Relaxed structures: W2BC2

Superlattices of W2BC2 and Mo2BC2 were built with (001) interfaces. Each has n planes of W and then n of Mo, and n was varied. Indices refer to the conventional cell of the ordered crystal (Imm2). Each stands free: its atoms and lattice relaxed, so the two kinds of layer share one in-plane lattice. The two pure crystals are given unstrained, in the same structure.

W2BC2 (Imm2), unstable to distortion according to a learned potential, relaxed in optPBE-vdW (VASP):
{"group": "Imm2", "cell": {"a": 2.86, "b": 3.321, "c": 10.093}, "sites": [["B", "2a", 0, 0, 0.5875], ["C", "2a", 0, 0, 0.4251], ["C", "2b", 0, 0.5, 0.1761], ["W", "2a", 0, 0, 0.9909], ["W", "2b", 0, 0.5, 0.7592]]}

MoWBC2 (Imm2), 1 + 1 superlattice, relaxed in PBEsol (VASP) (doubtful: the cells may differ in a second way, such as a distortion that only some of them made, so their differences needn't come from the stated change):
{"group": "Imm2", "cell": {"a": 2.844, "b": 3.22, "c": 10.008}, "sites": [["B", "2a", 0, 0, 0.5864], ["C", "2a", 0, 0, 0.4232], ["C", "2b", 0, 0.5, 0.1766], ["Mo", "2a", 0, 0, 0.9934], ["W", "2b", 0, 0.5, 0.7592]]}

MoWBC2 (Imm2), 1 + 1 superlattice, relaxed in optPBE-vdW (VASP) (doubtful: the cells may differ in a second way, such as a distortion that only some of them made, so their differences needn't come from the stated change):
{"group": "Imm2", "cell": {"a": 2.86, "b": 3.299, "c": 10.084}, "sites": [["B", "2a", 0, 0, 0.5865], ["C", "2a", 0, 0, 0.4245], ["C", "2b", 0, 0.5, 0.1756], ["Mo", "2a", 0, 0, 0.9921], ["W", "2b", 0, 0.5, 0.7601]]}

MoWBC2 (Pmm2), 2 + 2 superlattice, unstable to distortion according to a learned potential, relaxed in PBEsol (VASP):
{"group": "Pmm2", "cell": {"a": 2.849, "b": 3.217, "c": 10.012}, "sites": [["B", "1a", 0, 0, 0.5864], ["B", "1d", 0.5, 0.5, 0.0884], ["C", "1a", 0, 0, 0.4231], ["C", "1b", 0, 0.5, 0.1784], ["C", "1c", 0.5, 0, 0.6727], ["C", "1d", 0.5, 0.5, 0.9245], ["Mo", "1b", 0, 0.5, 0.7575], ["Mo", "1d", 0.5, 0.5, 0.4959], ["W", "1a", 0, 0, 0.9918], ["W", "1c", 0.5, 0, 0.2589]]}

MoWBC2 (Pmm2), 2 + 2 superlattice, unstable to distortion according to a learned potential, relaxed in optPBE-vdW (VASP):
{"group": "Pmm2", "cell": {"a": 2.864, "b": 3.299, "c": 10.086}, "sites": [["B", "1a", 0, 0, 0.5861], ["B", "1d", 0.5, 0.5, 0.089], ["C", "1a", 0, 0, 0.4241], ["C", "1b", 0, 0.5, 0.1779], ["C", "1c", 0.5, 0, 0.6711], ["C", "1d", 0.5, 0.5, 0.9265], ["Mo", "1b", 0, 0.5, 0.7587], ["Mo", "1d", 0.5, 0.5, 0.495], ["W", "1a", 0, 0, 0.9897], ["W", "1c", 0.5, 0, 0.2596]]}

MoWBC2 (Imm2), 3 + 3 superlattice, relaxed in r2SCAN (VASP) (doubtful: the cells may differ in a second way, such as a distortion that only some of them made, so their differences needn't come from the stated change):
{"group": "Imm2", "cell": {"a": 2.851, "b": 3.261, "c": 30.104}, "sites": [["B", "2a", 0, 0, 0.1957], ["B", "2a", 0, 0, 0.5295], ["B", "2a", 0, 0, 0.862], ["C", "2a", 0, 0, 0.1413], ["C", "2a", 0, 0, 0.475], ["C", "2a", 0, 0, 0.8082], ["C", "2b", 0, 0.5, 0.0592], ["C", "2b", 0, 0.5, 0.3917], ["C", "2b", 0, 0.5, 0.7241], ["Mo", "2a", 0, 0, 0.3312], ["Mo", "2a", 0, 0, 0.665], ["Mo", "2b", 0, 0.5, 0.253], ["W", "2a", 0, 0, 0.9971], ["W", "2b", 0, 0.5, 0.5864], ["W", "2b", 0, 0.5, 0.9194]]}

MoWBC2 (Imm2), 3 + 3 superlattice, relaxed in PBEsol (VASP) (doubtful: the cells may differ in a second way, such as a distortion that only some of them made, so their differences needn't come from the stated change):
{"group": "Imm2", "cell": {"a": 2.847, "b": 3.216, "c": 30.044}, "sites": [["B", "2b", 0, 0.5, 0.1959], ["B", "2b", 0, 0.5, 0.5295], ["B", "2b", 0, 0.5, 0.8617], ["C", "2a", 0, 0, 0.0595], ["C", "2a", 0, 0, 0.3918], ["C", "2a", 0, 0, 0.7246], ["C", "2b", 0, 0.5, 0.1412], ["C", "2b", 0, 0.5, 0.4746], ["C", "2b", 0, 0.5, 0.8077], ["Mo", "2a", 0, 0, 0.2528], ["Mo", "2b", 0, 0.5, 0.3313], ["Mo", "2b", 0, 0.5, 0.6653], ["W", "2a", 0, 0, 0.5865], ["W", "2a", 0, 0, 0.9191], ["W", "2b", 0, 0.5, 0.9973]]}

MoWBC2 (Imm2), 3 + 3 superlattice, relaxed in optPBE-vdW (VASP) (doubtful: the cells may differ in a second way, such as a distortion that only some of them made, so their differences needn't come from the stated change):
{"group": "Imm2", "cell": {"a": 2.863, "b": 3.296, "c": 30.279}, "sites": [["B", "2a", 0, 0, 0.1958], ["B", "2a", 0, 0, 0.5296], ["B", "2a", 0, 0, 0.8618], ["C", "2a", 0, 0, 0.1416], ["C", "2a", 0, 0, 0.4751], ["C", "2a", 0, 0, 0.8082], ["C", "2b", 0, 0.5, 0.0593], ["C", "2b", 0, 0.5, 0.3915], ["C", "2b", 0, 0.5, 0.7241], ["Mo", "2a", 0, 0, 0.3308], ["Mo", "2a", 0, 0, 0.6649], ["Mo", "2b", 0, 0.5, 0.2531], ["W", "2a", 0, 0, 0.9967], ["W", "2b", 0, 0.5, 0.5868], ["W", "2b", 0, 0.5, 0.9195]]}

Mo2BC2 (Imm2), relaxed in PBEsol (VASP):
{"group": "Imm2", "cell": {"a": 2.844, "b": 3.203, "c": 10.009}, "sites": [["B", "2a", 0, 0, 0.5877], ["C", "2a", 0, 0, 0.4236], ["C", "2b", 0, 0.5, 0.1741], ["Mo", "2a", 0, 0, 0.9948], ["Mo", "2b", 0, 0.5, 0.7585]]}

Mo2BC2 (Imm2), relaxed in optPBE-vdW (VASP):
{"group": "Imm2", "cell": {"a": 2.862, "b": 3.281, "c": 10.095}, "sites": [["B", "2a", 0, 0, 0.5877], ["C", "2a", 0, 0, 0.425], ["C", "2b", 0, 0.5, 0.1726], ["Mo", "2a", 0, 0, 0.9939], ["Mo", "2b", 0, 0.5, 0.7596]]}
